Crystal record: CrRh5 (Cm)

The starting structure is a calculated one from the Alexandria database (agm003197090).

How was it computed?
We optimised the atoms and lattice with plane-wave PBEsol in VASP, keeping the symmetry. For comparison we relaxed it with the machine-learned potential PET-OMat-S.

Computing times, on virtual CPUs of a shared Intel Xeon server
Method | k-points | One run
PBEsol (VASP) | 14×14×6 | not given
r2SCAN (VASP) | 14×14×6 | not given
MS-PBEl (VASP) | 14×14×6 | not given
PET-OMat-S | n/a | under 1 s on 1 CPU
PBEsol+DMFT (w2dynamics) | 14×14×6 | 21 min on 16 CPUs
One run is the wall time to compute the 6-atom cell from scratch, at fixed geometry with those k-points, plus any analysis of its bands, orbitals and charges, which differs between methods. DMFT's k-points and times are for primitive cells, which can have fewer atoms, and one run covers its bands and all the iterations of its loop.

The properties listed below are for a state with no moment on Cr. The density of states is a broadened average over interpolated bands, and can be 20% or more from the value at the Fermi level itself. A review of the runs doubts the formation energy from r2SCAN (VASP) and MS-PBEl (VASP), as a missing or small moment may come from starting with too little spin, or none.

Where are the atoms?
The crystal is monoclinic (Cm). Its primitive cell in fractional coordinates:
a, b, c = 2.67, 5.044, 6.269 Å; α, β, γ = 103.78°, 90°, 105.35°
Cr 0.9996 0.9992 0.0007
Rh 0.0541 0.1081 0.6176
Rh 0.338 0.6759 0.6841
Rh 0.3915 0.783 0.273
Rh 0.6632 0.3264 0.3313
Rh 0.7164 0.4328 0.9508

What is known of its stability?
At 0 K, PET-OMat-S finds no imaginary vibration in a supercell of 48 atoms.

What does the calculation predict?
Method | Formation energy (eV/atom) | Volume per atom (Å³) | Bulk modulus (GPa) | Density of states within 0.4 eV of E_F (states/eV per atom)
PBEsol | −0.062 | 13.15 | n/a | 1.21
PET-OMat-S | −0.072 | 13.65 | 251 | n/a

It has no band gap in PBEsol, and the states at the Fermi level are mainly Rh d and Cr d. Dynamical mean-field theory (PBEsol+DMFT in w2dynamics; U = 4.5 eV and J = 0.7 eV on Cr d; U = 4.5 eV and J = 0.67 eV on Rh d) describes the paramagnet at 600 K. Such results depend on U and J. The paramagnet is a Fermi liquid. It has a mass enhancement of 1.3 and no large unscreened d moment.